Relaxed structures: LiTaIrAl

In LiTaIrAl, every Al atom was replaced by Ga or In. Each began in the structure of LiTaIrAl, and the atoms and the lattice relaxed within its symmetry.

LiTaIrAl (F-43m), relaxed in LDA (GPAW):
{"group": "F-43m", "cell": {"a": 6.064}, "sites": [["Al", "4d", 0.25, 0.25, 0.75], ["Ir", "4b", 0, 0, 0.5], ["Li", "4a", 0, 0, 0], ["Ta", "4c", 0.25, 0.25, 0.25]]}

LiTaIrAl (F-43m), relaxed in SCAN (GPAW):
{"group": "F-43m", "cell": {"a": 6.084}, "sites": [["Al", "4d", 0.25, 0.25, 0.75], ["Ir", "4b", 0, 0, 0.5], ["Li", "4a", 0, 0, 0], ["Ta", "4c", 0.25, 0.25, 0.25]]}

LiTaIrGa (F-43m), relaxed in PBEsol (VASP):
{"group": "F-43m", "cell": {"a": 6.094}, "sites": [["Ga", "4d", 0.25, 0.25, 0.75], ["Ir", "4b", 0, 0, 0.5], ["Li", "4a", 0, 0, 0], ["Ta", "4c", 0.25, 0.25, 0.25]]}

LiTaIrGa (F-43m), relaxed in LDA (GPAW):
{"group": "F-43m", "cell": {"a": 6.051}, "sites": [["Ga", "4d", 0.25, 0.25, 0.75], ["Ir", "4b", 0, 0, 0.5], ["Li", "4a", 0, 0, 0], ["Ta", "4c", 0.25, 0.25, 0.25]]}

LiTaIrIn (F-43m), relaxed in PBEsol (VASP):
{"group": "F-43m", "cell": {"a": 6.287}, "sites": [["In", "4d", 0.25, 0.25, 0.75], ["Ir", "4b", 0, 0, 0.5], ["Li", "4a", 0, 0, 0], ["Ta", "4c", 0.25, 0.25, 0.25]]}

LiTaIrIn (F-43m), relaxed in LDA (GPAW):
{"group": "F-43m", "cell": {"a": 6.233}, "sites": [["In", "4d", 0.25, 0.25, 0.75], ["Ir", "4b", 0, 0, 0.5], ["Li", "4a", 0, 0, 0], ["Ta", "4c", 0.25, 0.25, 0.25]]}

LiTaIrIn (F-43m), relaxed in SCAN (GPAW):
{"group": "F-43m", "cell": {"a": 6.263}, "sites": [["In", "4d", 0.25, 0.25, 0.75], ["Ir", "4b", 0, 0, 0.5], ["Li", "4a", 0, 0, 0], ["Ta", "4c", 0.25, 0.25, 0.25]]}

LiTaIrIn (F-43m), held on the lattice of LiTaIrAl, relaxed in r2SCAN (VASP):
{"group": "F-43m", "cell": {"a": 6.13}, "sites": [["In", "4d", 0.25, 0.25, 0.75], ["Ir", "4b", 0, 0, 0.5], ["Li", "4a", 0, 0, 0], ["Ta", "4c", 0.25, 0.25, 0.25]]}

LiTaIrIn (F-43m), held on the lattice of LiTaIrAl, relaxed in PBEsol (VASP):
{"group": "F-43m", "cell": {"a": 6.107}, "sites": [["In", "4d", 0.25, 0.25, 0.75], ["Ir", "4b", 0, 0, 0.5], ["Li", "4a", 0, 0, 0], ["Ta", "4c", 0.25, 0.25, 0.25]]}

LiTaIrIn (F-43m), held on the lattice of LiTaIrAl, relaxed in LDA (GPAW):
{"group": "F-43m", "cell": {"a": 6.064}, "sites": [["In", "4d", 0.25, 0.25, 0.75], ["Ir", "4b", 0, 0, 0.5], ["Li", "4a", 0, 0, 0], ["Ta", "4c", 0.25, 0.25, 0.25]]}
